Relaxed structures: Ba2LaTaO6

Shear strain was applied to Ba2LaTaO6 between [001] and [010]. The strain is the decrease of the right angle between them, in hundredths of a radian. Only the atoms relaxed in the strained cells.

Ba2LaTaO6 (P21/c), relaxed in r2SCAN (VASP):
{"group": "P2_1/c", "cell": {"a": 6.159, "b": 6.099, "c": 10.543, "beta": 125.17}, "sites": [["Ba", "4e", 0.2577, 0.5102, 0.2517], ["La", "2a", 0, 0, 0], ["O", "4e", 0.2033, 0.5069, 0.7732], ["O", "4e", 0.299, 0.2174, 0.5378], ["O", "4e", 0.3265, 0.7445, 0.0385], ["Ta", "2d", 0.5, 0, 0.5]]}

Ba2LaTaO6 (P21/c), +2.25% shear strain between [001] and [010], relaxed in r2SCAN (VASP):
{"group": "P-1", "cell": {"a": 6.099, "b": 6.16, "c": 8.619, "alpha": 90.58, "beta": 91.05, "gamma": 90.74}, "sites": [["Ba", "2i", 0.0068, 0.4938, 0.752], ["Ba", "2i", 0.4989, 0.9946, 0.2525], ["La", "1a", 0, 0, 0], ["La", "1h", 0.5, 0.5, 0.5], ["O", "2i", 0.0082, 0.07, 0.2733], ["O", "2i", 0.2266, 0.2309, 0.5448], ["O", "2i", 0.2361, 0.7801, 0.4683], ["O", "2i", 0.2524, 0.708, 0.031], ["O", "2i", 0.2853, 0.2577, 0.9565], ["O", "2i", 0.4977, 0.4308, 0.2267], ["Ta", "1b", 0, 0, 0.5], ["Ta", "1e", 0.5, 0.5, 0]]}

Ba2LaTaO6 (P21/c), +2.25% shear strain between [001] and [010], relaxed in PBEsol (VASP):
{"group": "P-1", "cell": {"a": 6.058, "b": 6.115, "c": 8.559, "alpha": 90.7, "beta": 91.05, "gamma": 90.74}, "sites": [["Ba", "2i", 0.0159, 0.4922, 0.7517], ["Ba", "2i", 0.4896, 0.9931, 0.2522], ["La", "1a", 0, 0, 0], ["La", "1h", 0.5, 0.5, 0.5], ["O", "2i", 0.0122, 0.0756, 0.273], ["O", "2i", 0.2233, 0.7664, 0.4636], ["O", "2i", 0.241, 0.2182, 0.5476], ["O", "2i", 0.2466, 0.703, 0.0366], ["O", "2i", 0.2899, 0.2517, 0.9553], ["O", "2i", 0.493, 0.5746, 0.7729], ["Ta", "1b", 0, 0, 0.5], ["Ta", "1e", 0.5, 0.5, 0]]}

Ba2LaTaO6 (P21/c), +4.5% shear strain between [001] and [010], relaxed in r2SCAN (VASP):
{"group": "P-1", "cell": {"a": 6.1, "b": 6.16, "c": 8.62, "alpha": 90.57, "beta": 92.09, "gamma": 91.48}, "sites": [["Ba", "2i", 0.0053, 0.4956, 0.7531], ["Ba", "2i", 0.4954, 0.0043, 0.7468], ["La", "1a", 0, 0, 0], ["La", "1h", 0.5, 0.5, 0.5], ["O", "2i", 0.0106, 0.0669, 0.2732], ["O", "2i", 0.2141, 0.2441, 0.5475], ["O", "2i", 0.249, 0.7942, 0.4767], ["O", "2i", 0.25, 0.7047, 0.0232], ["O", "2i", 0.287, 0.2548, 0.9527], ["O", "2i", 0.49, 0.4332, 0.2268], ["Ta", "1b", 0, 0, 0.5], ["Ta", "1e", 0.5, 0.5, 0]]}

Ba2LaTaO6 (P21/c), +4.5% shear strain between [001] and [010], relaxed in PBEsol (VASP):
{"group": "P-1", "cell": {"a": 6.059, "b": 6.116, "c": 8.56, "alpha": 90.69, "beta": 92.09, "gamma": 91.48}, "sites": [["Ba", "2i", 0.0046, 0.4942, 0.7537], ["Ba", "2i", 0.4944, 0.006, 0.7464], ["La", "1a", 0, 0, 0], ["La", "1h", 0.5, 0.5, 0.5], ["O", "2i", 0.0087, 0.073, 0.2729], ["O", "2i", 0.2142, 0.2456, 0.551], ["O", "2i", 0.2498, 0.706, 0.0273], ["O", "2i", 0.2513, 0.7951, 0.4727], ["O", "2i", 0.2847, 0.2555, 0.9488], ["O", "2i", 0.4905, 0.4269, 0.2271], ["Ta", "1b", 0, 0, 0.5], ["Ta", "1e", 0.5, 0.5, 0]]}

Ba2LaTaO6 (P21/c), +6.75% shear strain between [001] and [010], relaxed in r2SCAN (VASP):
{"group": "P-1", "cell": {"a": 5.912, "b": 6.077, "c": 6.102, "alpha": 61.12, "beta": 62.88, "gamma": 61.82}, "sites": [["Ba", "2i", 0.2485, 0.2571, 0.2539], ["La", "1a", 0, 0, 0], ["O", "2i", 0.2026, 0.6962, 0.3377], ["O", "2i", 0.2775, 0.6839, 0.7697], ["O", "2i", 0.3402, 0.2067, 0.7393], ["Ta", "1h", 0.5, 0.5, 0.5]]}

Ba2LaTaO6 (P21/c), +6.75% shear strain between [001] and [010], relaxed in PBEsol (VASP):
{"group": "P-1", "cell": {"a": 5.866, "b": 6.039, "c": 6.061, "alpha": 61.14, "beta": 62.84, "gamma": 61.81}, "sites": [["Ba", "2i", 0.2476, 0.2593, 0.2541], ["La", "1a", 0, 0, 0], ["O", "2i", 0.199, 0.6945, 0.3395], ["O", "2i", 0.2726, 0.6779, 0.7767], ["O", "2i", 0.3462, 0.1998, 0.7352], ["Ta", "1h", 0.5, 0.5, 0.5]]}
